Monoclinic ErSmTa2Co22 from first principles

The starting structure is that of ErSmTi2Fe22 (Cm), with Fe replaced by Co, and Ti replaced by Ta.

VASP relaxed the atoms and the lattice in PBE, with PBE PAW potentials (Co, Sm_3, Er_3, Ta_pv), a 520 eV cutoff, Gaussian smearing of 0.1 eV and 6×6×2 k-points along the computed cell's own vectors. The spins are collinear and spin–orbit coupling is left out, so no moment has an orbital part. An atom's moment is the part within a sphere round it, so the atoms' moments needn't add up to the cell's. In a test, such moments on V to Ni lay typically 0.2 to 0.4 μB from measured ordered moments.

Computing times, on virtual CPUs of a shared server
Method | k-points | Work | Runs | Total CPU time
PBE (VASP) | 6×6×2 | 1 cell of 26 atoms, relaxed | 2 | 6.5 h
A total includes any relaxation, mostly from another method's geometry, and further runs for band edges, spin states, other properties or references, whose cells and meshes can differ.

The 4f electrons of Sm are frozen in the core, as in Sm³⁺, so no computed moment includes theirs. By Hund's rules the free ion has 0.71 μB, from spin and orbit together, and a crystal's field can lower that. The 4f electrons of Er are frozen in the core, as in Er³⁺, so no computed moment includes theirs. By Hund's rules the free ion has 9 μB, from spin and orbit together, and a crystal's field can lower that. The PBE formation energy is against the pure elements, each relaxed by the same method, and has no fitted corrections. In a test on known compounds, such values lay typically 0.05 eV per atom from measured enthalpies, and over 0.18 in one case of ten. It doesn't show whether the crystal is stable against other compounds.

Net spin moment of the 26-atom cell, without the 4f electrons of Sm and Er: PBE gives 29.18 μB
Formation energy: PBE gives −0.089 eV/atom
Volume: PBE gives 12.61 Å³ per atom

In PBE the state given has antiparallel spins that don't cancel, and no gap or one of under 0.1 eV. Its spins started with sizes of 2.5 μB on Co. The crystal was relaxed from a start with parallel spins. No other order was tried, so the true one is left open. The relaxation kept the symmetry of the atoms and their starting spins. Any distortions of under 0.02 Å were then averaged out.

The crystal is monoclinic (Cm). Its 26-atom cell in extended XYZ format, in Å:
26
Lattice="5.9236 -2.3353 -0.0075 5.9236 2.3353 -0.0075 -0.0251 0 11.8539" pbc="T T T"
Co 4.622 0 10.591
Co 10.533 0 4.623
Co 1.266 0 7.238
Co 7.185 0 1.262
Co 10.507 0 7.244
Co 4.618 0 1.291
Co 7.237 0 10.515
Co 1.354 0 4.553
Co 5.937 1.181 8.902
Co 5.957 -1.162 2.932
Co 5.937 -1.181 8.902
Co 5.957 1.162 2.932
Co 8.875 1.16 5.88
Co 2.939 1.158 11.814
Co 8.875 -1.16 5.88
Co 2.939 -1.158 11.814
Co 8.013 0 8.084
Co 2.099 0 2.12
Co 9.688 0 9.753
Co 3.766 0 3.798
Co 2.044 0 9.793
Co 7.994 0 3.831
Sm 5.963 0 5.867
Er 0.032 0 11.8
Ta 3.722 0 8.119
Ta 9.667 0 2.154

Spin moments in μB, without the 4f electrons of Sm and Er, in the same order of atoms:
PBE: 1.44 1.44 1.44 1.44 1.16 1.16 1.46 1.46 1.40 1.40 1.40 1.40 1.40 1.40 1.40 1.40 1.62 1.62 1.61 1.62 1.27 1.26 −0.20 −0.33 −0.37 −0.36